Relaxed structures: WRuIr2

Superlattices of WRuIr2 and WTiIr2 were built with (010) interfaces. Each has n planes of Ru and then n of Ti, and n was varied. Indices refer to the conventional cell of the ordered crystal (Pmm2). Each stands free: its atoms and lattice relaxed, so the two kinds of layer share one in-plane lattice. The two pure crystals are given unstrained, in the same structure.

W2TiRuIr4 (Pmm2), 2 + 2 superlattice, relaxed in PBEsol (VASP):
{"group": "Pmm2", "cell": {"a": 2.753, "b": 17.629, "c": 4.765}, "sites": [["Ir", "1c", 0.5, 0, 0.3183], ["Ir", "1d", 0.5, 0.5, 0.3177], ["Ir", "2h", 0.5, 0.1227, 0.6565], ["Ir", "2h", 0.5, 0.2467, 0.3188], ["Ir", "2h", 0.5, 0.3728, 0.6854], ["Ru", "2g", 0, 0.124, 0.1645], ["Ti", "2g", 0, 0.3747, 0.1988], ["W", "1a", 0, 0, 0.8332], ["W", "1b", 0, 0.5, 0.8259], ["W", "2g", 0, 0.2462, 0.8284]]}

WTiIr2 (Pmm2), relaxed in PBEsol (VASP):
{"group": "Pmm2", "cell": {"a": 2.781, "b": 4.446, "c": 4.77}, "sites": [["Ir", "1c", 0.5, 0, 0.3225], ["Ir", "1d", 0.5, 0.5, 0.697], ["Ti", "1a", 0, 0, 0.7986], ["W", "1b", 0, 0.5, 0.182]]}
